Relaxed structures: SnGeSi6

A uniaxial stress strained SnGeSi6 along [110]. Positive strain is tensile. The atoms and the rest of the lattice relaxed, so that the only stress is the imposed one.

SnGeSi6 (P-42m), +0.75% uniaxial strain along [110], relaxed in PBE (VASP):
{"group": "Cmm2", "cell": {"a": 7.977, "b": 8.04, "c": 5.637}, "sites": [["Ge", "2a", 0, 0, 0.9998], ["Si", "4c", 0.25, 0.25, 0.4996], ["Si", "4d", 0.2415, 0, 0.2658], ["Si", "4e", 0, 0.2412, 0.7353], ["Sn", "2b", 0, 0.5, 0.9989]]}

SnGeSi6 (P-42m), +1.5% uniaxial strain along [110], relaxed in PBE (VASP):
{"group": "Cmm2", "cell": {"a": 7.974, "b": 8.1, "c": 5.621}, "sites": [["Ge", "2a", 0, 0, 0.9997], ["Si", "4c", 0.25, 0.25, 0.4992], ["Si", "4d", 0.2416, 0, 0.2663], ["Si", "4e", 0, 0.2411, 0.7357], ["Sn", "2b", 0, 0.5, 0.9979]]}

SnGeSi6 (P-42m), +2.25% uniaxial strain along [110], relaxed in PBE (VASP):
{"group": "Cmm2", "cell": {"a": 7.971, "b": 8.159, "c": 5.605}, "sites": [["Ge", "2a", 0, 0, 0.9995], ["Si", "4c", 0.25, 0.25, 0.4988], ["Si", "4d", 0.2418, 0, 0.2668], ["Si", "4e", 0, 0.241, 0.7362], ["Sn", "2b", 0, 0.5, 0.9969]]}

SnGeSi6 (P-42m), +2.25% uniaxial strain along [110], other dimensions held, relaxed in PBE (VASP):
{"group": "Cmm2", "cell": {"a": 7.98, "b": 8.159, "c": 5.652}, "sites": [["Ge", "2a", 0, 0, 0.9995], ["Si", "4c", 0.25, 0.25, 0.4989], ["Si", "4d", 0.2418, 0, 0.2665], ["Si", "4e", 0, 0.2412, 0.7362], ["Sn", "2b", 0, 0.5, 0.9972]]}
